Crystal record: In3La3TlGa2 (P-6)

In3La3TlGa2 was modelled from MgLaTl (P-62m) by replacing 66.7% of the Tl by Ga in an ordered pattern, then replacing Mg by In.

How was it computed?
Structure relaxed by PBE in a DFT program. Also run on that structure: r2SCAN. Relaxed separately: the machine-learned potential PET-OMAD-S.

Computing times, on virtual CPUs of a shared Intel Xeon (Granite Rapids) server
Method | k-points | One run
PBE | 5×5×6 | 92 s on 1 CPU
r2SCAN | 5×5×6 | 1.7 min on 1 CPU
PET-OMAD-S | n/a | under 1 s on 1 CPU
One run is the wall time to compute the 9-atom cell from scratch, at fixed geometry with those k-points, plus any analysis of its bands, orbitals and charges, which differs between methods.

The density of states is a broadened average over interpolated bands, and can be 20% or more from the value at the Fermi level itself.

What does the calculation predict?
Property | PBE | PET-OMAD-S | r2SCAN
Formation energy (eV/atom) | −0.509 | −0.536 | n/a
Volume per atom (Å³) | 27.41 | 25.73 | n/a
Bulk modulus (GPa) | n/a | 57 | n/a
Density of states at E_F (states/eV per atom) | 0.61 | n/a | 0.54

It has no band gap in PBE.

What is known of its stability?
At 0 K, PET-OMAD-S finds no imaginary vibration in a supercell of 72 atoms.

Where are the atoms?
data_In3La3TlGa2
_symmetry_space_group_name_H-M 'P-6'
_symmetry_Int_Tables_number 174
_cell_length_a 7.857
_cell_length_b 7.857
_cell_length_c 4.614
_cell_angle_alpha 90
_cell_angle_beta 90
_cell_angle_gamma 120
loop_
_atom_site_label
_atom_site_fract_x
_atom_site_fract_y
_atom_site_fract_z
In1 0.2525 0.243 0.5
La1 0.4004 0.0107 0
Tl1 0.3333 0.6667 0.5
Ga1 0 0 0
Ga2 0.6667 0.3333 0.5